Magnetic moments of V2Co21B6 (Fm-3m)

The starting structure is Materials Project mp-1193908.

VASP relaxed the atoms and the lattice in PBE, with PBE PAW potentials (B, V_pv, Co), a 520 eV cutoff, Gaussian smearing of 0.1 eV and 5×5×5 k-points along the computed cell's own vectors. The spins are collinear and spin–orbit coupling is left out, so no moment has an orbital part. An atom's moment is the part within a sphere round it, so the atoms' moments needn't add up to the cell's. In a test, such moments on V to Ni lay typically 0.2 to 0.4 μB from measured ordered moments.

Computing times, on virtual CPUs of a shared server
Method | k-points | Work | Runs | Total CPU time
PBE (VASP) | 5×5×5 | 1 cell of 29 atoms, relaxed | 2 | 56 min
A total includes any relaxation, mostly from another method's geometry, and further runs for band edges, spin states, other properties or references, whose cells and meshes can differ.

The PBE formation energy is against the pure elements, each relaxed by the same method, and has no fitted corrections. In a test on known compounds, such values lay typically 0.05 eV per atom from measured enthalpies, and over 0.18 in one case of ten. It doesn't show whether the crystal is stable against other compounds.

Property | Method and value
Net spin moment of the 29-atom cell | PBE gives 18.58 μB
Formation energy | PBE gives −0.247 eV/atom
Volume | PBE gives 9.69 Å³ per atom

In PBE the state given has antiparallel spins that don't cancel, and no gap or one of under 0.1 eV. Its spins started with sizes of 2.5 μB on V and 2.5 μB on Co. The crystal was relaxed from a start with parallel spins. No other order was tried, so the true one is left open. The relaxation kept the symmetry of the atoms and their starting spins. Any distortions of under 0.02 Å were then averaged out.

The crystal is cubic (Fm-3m). Its 29-atom cell in JSON:
{"lattice_angstrom": [[0.0, 5.1985, 5.1985], [5.1985, 0.0, 5.1985], [5.1985, 5.1985, 0.0]], "species": ["B", "B", "B", "B", "B", "B", "V", "V", "Co", "Co", "Co", "Co", "Co", "Co", "Co", "Co", "Co", "Co", "Co", "Co", "Co", "Co", "Co", "Co", "Co", "Co", "Co", "Co", "Co"], "fractional": [[0.7252, 0.7252, 0.2748], [0.2748, 0.7252, 0.2748], [0.7252, 0.2748, 0.2748], [0.2748, 0.2748, 0.7252], [0.7252, 0.2748, 0.7252], [0.2748, 0.7252, 0.7252], [0.75, 0.75, 0.75], [0.25, 0.25, 0.25], [0.0, 0.0, 0.0], [0.6196, 0.6196, 0.1412], [0.6196, 0.1412, 0.6196], [0.1412, 0.6196, 0.6196], [0.6196, 0.6196, 0.6196], [0.3804, 0.3804, 0.8588], [0.3804, 0.8588, 0.3804], [0.8588, 0.3804, 0.3804], [0.3804, 0.3804, 0.3804], [0.0, 0.0, 0.3385], [0.6615, 0.0, 0.3385], [0.0, 0.6615, 0.3385], [0.6615, 0.3385, 0.0], [0.0, 0.3385, 0.0], [0.0, 0.3385, 0.6615], [0.3385, 0.6615, 0.0], [0.3385, 0.0, 0.6615], [0.3385, 0.0, 0.0], [0.0, 0.0, 0.6615], [0.0, 0.6615, 0.0], [0.6615, 0.0, 0.0]]}

Spin moments in μB, in the same order of atoms:
PBE: −0.06 −0.06 −0.06 −0.06 −0.06 −0.06 −0.54 −0.54 1.60 0.55 0.55 0.55 0.55 0.55 0.55 0.55 0.55 1.20 1.20 1.20 1.20 1.20 1.20 1.20 1.20 1.20 1.20 1.20 1.20